Crystal record: Ga3AlPBi2As (Pmm2)

Ga3AlPBi2As was derived from Ga3AlPAs3 (Pmm2; itself made from GaAs by substitution) by replacing 66.7% of the As by Bi in an ordered pattern.

We optimised the atoms and lattice with plane-wave r2SCAN in our DFT code, keeping the symmetry. For comparison we relaxed it with PBEsol (our DFT code), the machine-learned potential PET-MAD-S 1.6 and BEEF-vdW (VASP).

Computing times, on virtual CPUs of a shared AMD EPYC server
Method | k-points | One run
r2SCAN (our DFT code) | 10×5×7 | 2.1 min on 1 CPU
r2SCAN (VASP) | 10×5×7 | not given
PBEsol (our DFT code) | 10×5×7 | 90 s on 1 CPU
BEEF-vdW (VASP) | 10×5×7 | not given
r2SCAN+rVV10 (VASP) | 10×5×7 | not given
HSE06 (our DFT code) | 10×5×7 | 94 s on 8 CPUs
HSEsol+SOC (our DFT code) | 10×5×7 | 5.9 min on 16 CPUs
PET-MAD-S 1.6 | n/a | under 1 s on 1 CPU
One run is the wall time to compute the 8-atom cell from scratch, at fixed geometry with those k-points, plus any analysis of its bands, orbitals and charges, which differs between methods.

The formation energy's elemental references include orthorhombic P. BEEF-vdW is a GGA with nonlocal correlation for dispersion forces, fitted with surface chemistry in mind.

The crystal is orthorhombic, Pmm2 (No. 25), with a = 4.194 Å, b = 8.395 Å, c = 5.995 Å. Its sites are Al 1d (1/2, 1/2, 0.459); P 1b (0, 1/2, 0.250); Ga 2g (0, 0.256, 0.029), 1c (1/2, 0, 0.482); Bi 2h (1/2, 0.255, 0.750); As 1a (0, 0, 0.252).

At 0 K, PBEsol finds no imaginary vibration at the zone centre. Its r2SCAN energy of mixing from Ga3AlPAs3 and Ga3AlPBi3 in the Pmm2 structure is +58 meV/atom.

Property | Method and value
Formation energy (eV/atom) | r2SCAN gives −0.188, PBEsol gives −0.084, PET-MAD-S 1.6 gives −0.187, BEEF-vdW gives −0.113
Volume per atom (Å³) | r2SCAN gives 26.39, PBEsol gives 26.19, PET-MAD-S 1.6 gives 26.47, BEEF-vdW gives 27.93
Bulk modulus (GPa) | PBEsol gives 55, PET-MAD-S 1.6 gives 54
Shear modulus (GPa) | PBEsol gives 29, PET-MAD-S 1.6 gives 32
Debye temperature from elasticity (K) | PBEsol gives 245, PET-MAD-S 1.6 gives 256

It has no band gap in r2SCAN. It has none in HSE06 either.